Relaxed structures: ScO

The amount of Ta in ScO was varied, by putting it in place of one Sc atom (6-fold site) in cells of 52, 28 and 16 atoms. In each cell the atoms and the lattice relaxed.

ScO (R-3m), relaxed in LAK (VASP):
{"group": "R-3m", "cell": {"a": 3.326, "c": 18.399}, "sites": [["O", "6c", 0, 0, 0.1119], ["Sc", "3a", 0, 0, 0], ["Sc", "3b", 0, 0, 0.5]]}

ScO (R-3m), relaxed in HSE06 (our DFT code):
{"group": "R-3m", "cell": {"a": 3.303, "c": 18.127}, "sites": [["O", "6c", 0, 0, 0.112], ["Sc", "3a", 0, 0, 0], ["Sc", "3b", 0, 0, 0.5]]}

ScO (R-3m), relaxed in r2SCAN0+SOC (our DFT code):
{"group": "R-3m", "cell": {"a": 3.289, "c": 18.147}, "sites": [["O", "6c", 0, 0, 0.112], ["Sc", "3a", 0, 0, 0], ["Sc", "3b", 0, 0, 0.5]]}

Ta substituting for Sc (6-fold site) in ScO (R-3m), 3.85% Ta, relaxed in r2SCAN (our DFT code):
{"group": "R3", "cell": {"a": 11.907, "c": 18.078}, "sites": [["O", "3a", 0, 0, 0.7339], ["O", "3a", 0, 0, 0.9583], ["O", "9b", 0.0265, 0.4354, 0.3993], ["O", "9b", 0.0283, 0.437, 0.6236], ["O", "9b", 0.0477, 0.8807, 0.2947], ["O", "9b", 0.0517, 0.8708, 0.0677], ["O", "9b", 0.1019, 0.7443, 0.3983], ["O", "9b", 0.104, 0.7447, 0.6235], ["O", "9b", 0.1765, 0.0504, 0.6233], ["O", "9b", 0.1813, 0.0518, 0.3973], ["Sc", "3a", 0, 0, 0.8458], ["Sc", "9b", 0.0227, 0.4339, 0.0083], ["Sc", "9b", 0.0262, 0.4355, 0.5115], ["Sc", "9b", 0.0512, 0.8716, 0.679], ["Sc", "9b", 0.0512, 0.8731, 0.1801], ["Sc", "9b", 0.1003, 0.7444, 0.0088], ["Sc", "9b", 0.1011, 0.7434, 0.511], ["Sc", "9b", 0.1747, 0.0501, 0.5117], ["Sc", "9b", 0.1791, 0.051, 0.0129], ["Ta", "3a", 0, 0, 0.3625]]}

Ta substituting for Sc (6-fold site) in ScO (R-3m), 3.85% Ta, relaxed in PBEsol (our DFT code):
{"group": "R3", "cell": {"a": 11.854, "c": 17.9}, "sites": [["O", "3a", 0, 0, 0.0418], ["O", "3a", 0, 0, 0.2661], ["O", "9b", 0.0238, 0.5886, 0.9349], ["O", "9b", 0.0259, 0.5887, 0.7099], ["O", "9b", 0.0504, 0.1768, 0.3766], ["O", "9b", 0.0517, 0.1814, 0.6025], ["O", "9b", 0.1021, 0.3596, 0.934], ["O", "9b", 0.1036, 0.3613, 0.7099], ["O", "9b", 0.1667, 0.1191, 0.7057], ["O", "9b", 0.1809, 0.1292, 0.9323], ["Sc", "3a", 0, 0, 0.1543], ["Sc", "9b", 0.0227, 0.589, 0.3244], ["Sc", "9b", 0.0243, 0.59, 0.8223], ["Sc", "9b", 0.0498, 0.1744, 0.4881], ["Sc", "9b", 0.051, 0.1791, 0.9871], ["Sc", "9b", 0.1005, 0.3561, 0.3248], ["Sc", "9b", 0.1022, 0.3593, 0.8219], ["Sc", "9b", 0.1782, 0.1269, 0.8201], ["Sc", "9b", 0.1796, 0.1286, 0.3208], ["Ta", "3a", 0, 0, 0.6381]]}

Ta substituting for Sc (6-fold site) in ScO (R-3m), 3.85% Ta, relaxed in HSE06 (our DFT code):
{"group": "R3", "cell": {"a": 11.935, "c": 17.964}, "sites": [["O", "3a", 0, 0, 0.4265], ["O", "3a", 0, 0, 0.6513], ["O", "9b", 0.0266, 0.4352, 0.0917], ["O", "9b", 0.0281, 0.4372, 0.3164], ["O", "9b", 0.0476, 0.8805, 0.9874], ["O", "9b", 0.0517, 0.8706, 0.7602], ["O", "9b", 0.1022, 0.7446, 0.0908], ["O", "9b", 0.1037, 0.7445, 0.3165], ["O", "9b", 0.1764, 0.0505, 0.3161], ["O", "9b", 0.181, 0.0515, 0.0897], ["Sc", "3a", 0, 0, 0.5385], ["Sc", "9b", 0.0228, 0.4339, 0.7003], ["Sc", "9b", 0.0262, 0.4354, 0.2041], ["Sc", "9b", 0.0511, 0.8716, 0.3714], ["Sc", "9b", 0.0513, 0.873, 0.8726], ["Sc", "9b", 0.1003, 0.7442, 0.7013], ["Sc", "9b", 0.1016, 0.7438, 0.2038], ["Sc", "9b", 0.1741, 0.0501, 0.2044], ["Sc", "9b", 0.1791, 0.0511, 0.7051], ["Ta", "3a", 0, 0, 0.0556]]}

Ta substituting for Sc (6-fold site) in ScO (R-3m), 3.85% Ta, relaxed in r2SCAN0+SOC (our DFT code):
{"group": "R3", "cell": {"a": 11.89, "c": 17.973}, "sites": [["O", "3a", 0, 0, 0.041], ["O", "3a", 0, 0, 0.266], ["O", "9b", 0.0243, 0.5887, 0.9351], ["O", "9b", 0.0258, 0.5886, 0.7093], ["O", "9b", 0.0505, 0.1761, 0.3765], ["O", "9b", 0.0517, 0.1819, 0.6029], ["O", "9b", 0.1019, 0.36, 0.9342], ["O", "9b", 0.1039, 0.3618, 0.7095], ["O", "9b", 0.1669, 0.1194, 0.7049], ["O", "9b", 0.1812, 0.1295, 0.9323], ["Sc", "3a", 0, 0, 0.154], ["Sc", "9b", 0.0229, 0.5891, 0.3249], ["Sc", "9b", 0.0245, 0.5894, 0.8221], ["Sc", "9b", 0.0501, 0.1741, 0.4883], ["Sc", "9b", 0.0512, 0.1791, 0.9877], ["Sc", "9b", 0.1007, 0.3563, 0.326], ["Sc", "9b", 0.1022, 0.3601, 0.8217], ["Sc", "9b", 0.1781, 0.1269, 0.8197], ["Sc", "9b", 0.1795, 0.1283, 0.3215], ["Ta", "3a", 0, 0, 0.6363]]}

Ta substituting for Sc (6-fold site) in ScO (R-3m), 7.14% Ta, relaxed in r2SCAN (our DFT code):
{"group": "R3", "cell": {"a": 8.764, "c": 17.987}, "sites": [["O", "3a", 0, 0, 0.169], ["O", "3a", 0, 0, 0.3944], ["O", "9b", 0.0478, 0.237, 0.061], ["O", "9b", 0.0483, 0.2399, 0.8348], ["O", "9b", 0.1419, 0.7133, 0.1699], ["O", "9b", 0.1564, 0.7116, 0.3987], ["Sc", "3a", 0, 0, 0.2816], ["Sc", "9b", 0.0457, 0.2354, 0.447], ["Sc", "9b", 0.0475, 0.2316, 0.9493], ["Sc", "9b", 0.1425, 0.7116, 0.7803], ["Sc", "9b", 0.1458, 0.7139, 0.2833], ["Ta", "3a", 0, 0, 0.7996]]}

Ta substituting for Sc (6-fold site) in ScO (R-3m), 7.14% Ta, relaxed in PBEsol (our DFT code):
{"group": "R3", "cell": {"a": 8.722, "c": 17.823}, "sites": [["O", "3a", 0, 0, 0.3166], ["O", "3a", 0, 0, 0.5419], ["O", "9b", 0.0449, 0.8232, 0.9792], ["O", "9b", 0.0463, 0.8083, 0.2074], ["O", "9b", 0.1415, 0.4266, 0.5425], ["O", "9b", 0.1435, 0.429, 0.3165], ["Sc", "3a", 0, 0, 0.4294], ["Sc", "9b", 0.0451, 0.8093, 0.5969], ["Sc", "9b", 0.0473, 0.8119, 0.0944], ["Sc", "9b", 0.1436, 0.4314, 0.9302], ["Sc", "9b", 0.1495, 0.4353, 0.4281], ["Ta", "3a", 0, 0, 0.912]]}

Ta substituting for Sc (6-fold site) in ScO (R-3m), 7.14% Ta, relaxed in HSE06 (our DFT code):
{"group": "R3", "cell": {"a": 8.786, "c": 17.866}, "sites": [["O", "3a", 0, 0, 0.6053], ["O", "3a", 0, 0, 0.831], ["O", "9b", 0.0456, 0.8229, 0.2675], ["O", "9b", 0.047, 0.8087, 0.4969], ["O", "9b", 0.1423, 0.4273, 0.8321], ["O", "9b", 0.1446, 0.4301, 0.6053], ["Sc", "3a", 0, 0, 0.7183], ["Sc", "9b", 0.0451, 0.8091, 0.8866], ["Sc", "9b", 0.048, 0.8133, 0.3834], ["Sc", "9b", 0.1434, 0.4314, 0.2199], ["Sc", "9b", 0.1498, 0.4356, 0.7173], ["Ta", "3a", 0, 0, 0.2006]]}

Ta substituting for Sc (6-fold site) in ScO (R-3m), 12.5% Ta, relaxed in r2SCAN (our DFT code):
{"group": "R3m", "cell": {"a": 6.617, "c": 17.886}, "sites": [["O", "3a", 0, 0, 0.3918], ["O", "3a", 0, 0, 0.6191], ["O", "9b", 0.1705, 0.3409, 0.9475], ["O", "9b", 0.1851, 0.3703, 0.7186], ["Sc", "3a", 0, 0, 0.5044], ["Sc", "9b", 0.0157, 0.5079, 0.499], ["Sc", "9b", 0.1667, 0.3334, 0.3413], ["Ta", "3a", 0, 0, 0.9812]]}

Ta substituting for Sc (6-fold site) in ScO (R-3m), 12.5% Ta, relaxed in PBEsol (our DFT code):
{"group": "R3m", "cell": {"a": 6.566, "c": 17.768}, "sites": [["O", "3a", 0, 0, 0.1183], ["O", "3a", 0, 0, 0.892], ["O", "9b", 0.1725, 0.345, 0.4454], ["O", "9b", 0.1878, 0.3756, 0.2178], ["Sc", "3a", 0, 0, 0.004], ["Sc", "9b", 0.0186, 0.5093, 0.9977], ["Sc", "9b", 0.1672, 0.3344, 0.8403], ["Ta", "3a", 0, 0, 0.4795]]}

Ta substituting for Sc (6-fold site) in ScO (R-3m), 12.5% Ta, relaxed in LAK (VASP):
{"group": "R3m", "cell": {"a": 6.705, "c": 18.064}, "sites": [["O", "3a", 0, 0, 0.1108], ["O", "3a", 0, 0, 0.8828], ["O", "9b", 0.0025, 0.5013, 0.8858], ["O", "9b", 0.0289, 0.5144, 0.116], ["Sc", "3a", 0, 0, 0.9971], ["Sc", "9b", 0.1669, 0.3338, 0.827], ["Sc", "9b", 0.1718, 0.3435, 0.3353], ["Ta", "3a", 0, 0, 0.52]]}

Ta substituting for Sc (6-fold site) in ScO (R-3m), 12.5% Ta, relaxed in HSE06 (our DFT code):
{"group": "R3m", "cell": {"a": 6.642, "c": 17.783}, "sites": [["O", "3a", 0, 0, 0.3827], ["O", "3a", 0, 0, 0.6106], ["O", "9b", 0.0037, 0.5019, 0.3856], ["O", "9b", 0.0292, 0.5146, 0.6157], ["Sc", "3a", 0, 0, 0.4973], ["Sc", "9b", 0.1669, 0.3338, 0.3264], ["Sc", "9b", 0.1732, 0.3463, 0.835], ["Ta", "3a", 0, 0, 0.0193]]}

Ta substituting for Sc (6-fold site) in ScO (R-3m), 12.5% Ta, relaxed in r2SCAN0+SOC (our DFT code):
{"group": "R3m", "cell": {"a": 6.623, "c": 17.778}, "sites": [["O", "3a", 0, 0, 0.3898], ["O", "3a", 0, 0, 0.6177], ["O", "9b", 0.1681, 0.3362, 0.949], ["O", "9b", 0.1795, 0.3591, 0.7184], ["Sc", "3a", 0, 0, 0.5032], ["Sc", "9b", 0.0007, 0.5003, 0.0076], ["Sc", "9b", 0.0097, 0.5049, 0.4994], ["Ta", "3a", 0, 0, 0.9817]]}
